Relaxed structures: Cd4Hg2S3Te3

In Cd4Hg2S3Te3, a fraction x of the Te atoms was replaced by Se. Every composition used one cell of 12 atoms with 3 of these sites, and the atoms and the lattice relaxed.

Cd4Hg2S3Te3 (Cm), relaxed in vdW-DF3-opt1 (Quantum ESPRESSO):
{"group": "Cm", "cell": {"a": 22.677, "b": 4.389, "c": 7.198, "beta": 90.03}, "sites": [["Cd", "2a", 0.0525, 0.5, 0.9753], ["Cd", "2a", 0.1107, 0, 0.5254], ["Cd", "2a", 0.2119, 0, 0.9777], ["Cd", "2a", 0.2894, 0.5, 0.4779], ["Hg", "2a", 0.3957, 0.5, 0.026], ["Hg", "2a", 0.4396, 0, 0.5295], ["S", "2a", 0.1043, 0, 0.8763], ["S", "2a", 0.3957, 0.5, 0.3842], ["S", "2a", 0.4435, 0, 0.8869], ["Te", "2a", 0.0529, 0.5, 0.3698], ["Te", "2a", 0.2229, 0, 0.3656], ["Te", "2a", 0.2808, 0.5, 0.8674]]}

Cd4Hg2S3Te3 (Cm), relaxed in HISS (our DFT code):
{"group": "Cm", "cell": {"a": 22.725, "b": 4.375, "c": 7.16, "beta": 90.03}, "sites": [["Cd", "2a", 0.0524, 0.5, 0.9754], ["Cd", "2a", 0.1104, 0, 0.525], ["Cd", "2a", 0.2125, 0, 0.98], ["Cd", "2a", 0.2892, 0.5, 0.4792], ["Hg", "2a", 0.3954, 0.5, 0.0228], ["Hg", "2a", 0.4397, 0, 0.5254], ["S", "2a", 0.1052, 0, 0.8773], ["S", "2a", 0.395, 0.5, 0.3821], ["S", "2a", 0.4438, 0, 0.8842], ["Te", "2a", 0.0522, 0.5, 0.3718], ["Te", "2a", 0.2227, 0, 0.3688], ["Te", "2a", 0.2814, 0.5, 0.87]]}

Cd4Hg2S3Te2Se (Cm), relaxed in PBEsol (our DFT code):
{"group": "Cm", "cell": {"a": 22.351, "b": 4.317, "c": 7.066, "beta": 90.05}, "sites": [["Cd", "2a", 0.053, 0.5, 0.9698], ["Cd", "2a", 0.1114, 0, 0.5221], ["Cd", "2a", 0.2186, 0, 0.9713], ["Cd", "2a", 0.2878, 0.5, 0.5039], ["Hg", "2a", 0.3921, 0.5, 0.0199], ["Hg", "2a", 0.4379, 0, 0.5223], ["S", "2a", 0.1081, 0, 0.8768], ["S", "2a", 0.3924, 0.5, 0.3823], ["S", "2a", 0.4417, 0, 0.8844], ["Se", "2a", 0.2804, 0.5, 0.8747], ["Te", "2a", 0.052, 0.5, 0.3678], ["Te", "2a", 0.2246, 0, 0.3666]]}

Cd4Hg2S3Te2Se (Cm), relaxed in vdW-DF3-opt1 (Quantum ESPRESSO):
{"group": "Cm", "cell": {"a": 22.431, "b": 4.344, "c": 7.125, "beta": 90.04}, "sites": [["Cd", "2a", 0.053, 0.5, 0.9695], ["Cd", "2a", 0.1116, 0, 0.5214], ["Cd", "2a", 0.2185, 0, 0.9706], ["Cd", "2a", 0.2878, 0.5, 0.5043], ["Hg", "2a", 0.3917, 0.5, 0.0221], ["Hg", "2a", 0.438, 0, 0.5251], ["S", "2a", 0.1079, 0, 0.8754], ["S", "2a", 0.3927, 0.5, 0.3831], ["S", "2a", 0.4416, 0, 0.8855], ["Se", "2a", 0.2801, 0.5, 0.8737], ["Te", "2a", 0.0521, 0.5, 0.3664], ["Te", "2a", 0.225, 0, 0.365]]}

Cd4Hg2S3Te2Se (Cm), relaxed in HISS (our DFT code):
{"group": "Cm", "cell": {"a": 22.482, "b": 4.329, "c": 7.084, "beta": 90.07}, "sites": [["Cd", "2a", 0.0529, 0.5, 0.9707], ["Cd", "2a", 0.1112, 0, 0.5218], ["Cd", "2a", 0.219, 0, 0.9731], ["Cd", "2a", 0.2878, 0.5, 0.5037], ["Hg", "2a", 0.3918, 0.5, 0.0186], ["Hg", "2a", 0.4381, 0, 0.5207], ["S", "2a", 0.1086, 0, 0.8771], ["S", "2a", 0.3922, 0.5, 0.381], ["S", "2a", 0.4418, 0, 0.8829], ["Se", "2a", 0.2807, 0.5, 0.875], ["Te", "2a", 0.0515, 0.5, 0.3691], ["Te", "2a", 0.2244, 0, 0.3684]]}

Cd4Hg2S3TeSe2 (Cm), relaxed in PBEsol (our DFT code):
{"group": "Cm", "cell": {"a": 22.15, "b": 4.27, "c": 6.974, "beta": 90.12}, "sites": [["Cd", "2a", 0.0543, 0.5, 0.9933], ["Cd", "2a", 0.1049, 0, 0.5157], ["Cd", "2a", 0.2178, 0, 0.9678], ["Cd", "2a", 0.2882, 0.5, 0.4969], ["Hg", "2a", 0.393, 0.5, 0.0141], ["Hg", "2a", 0.442, 0, 0.5186], ["S", "2a", 0.1065, 0, 0.8776], ["S", "2a", 0.3946, 0.5, 0.3808], ["S", "2a", 0.4444, 0, 0.8844], ["Se", "2a", 0.0525, 0.5, 0.3738], ["Se", "2a", 0.2809, 0.5, 0.8718], ["Te", "2a", 0.221, 0, 0.3672]]}

Cd4Hg2S3Se3 (Cm), relaxed in PBEsol (our DFT code):
{"group": "Cm", "cell": {"a": 21.905, "b": 4.226, "c": 6.893, "beta": 90.02}, "sites": [["Cd", "2a", 0.0553, 0.5, 0.9905], ["Cd", "2a", 0.1107, 0, 0.5104], ["Cd", "2a", 0.2184, 0, 0.9909], ["Cd", "2a", 0.2815, 0.5, 0.4919], ["Hg", "2a", 0.3926, 0.5, 0.01], ["Hg", "2a", 0.4416, 0, 0.5111], ["S", "2a", 0.1087, 0, 0.8766], ["S", "2a", 0.3906, 0.5, 0.3801], ["S", "2a", 0.4449, 0, 0.8812], ["Se", "2a", 0.0546, 0.5, 0.3739], ["Se", "2a", 0.2222, 0, 0.3721], ["Se", "2a", 0.279, 0.5, 0.8734]]}

Cd4Hg2S3Se3 (Cm), relaxed in HISS (our DFT code):
{"group": "Cm", "cell": {"a": 22.007, "b": 4.235, "c": 6.911, "beta": 90.02}, "sites": [["Cd", "2a", 0.055, 0.5, 0.9906], ["Cd", "2a", 0.1105, 0, 0.5101], ["Cd", "2a", 0.2187, 0, 0.9918], ["Cd", "2a", 0.2817, 0.5, 0.4921], ["Hg", "2a", 0.3924, 0.5, 0.0092], ["Hg", "2a", 0.4417, 0, 0.5103], ["S", "2a", 0.109, 0, 0.8769], ["S", "2a", 0.3908, 0.5, 0.3791], ["S", "2a", 0.4447, 0, 0.8802], ["Se", "2a", 0.0542, 0.5, 0.3745], ["Se", "2a", 0.2221, 0, 0.3732], ["Se", "2a", 0.2793, 0.5, 0.8739]]}
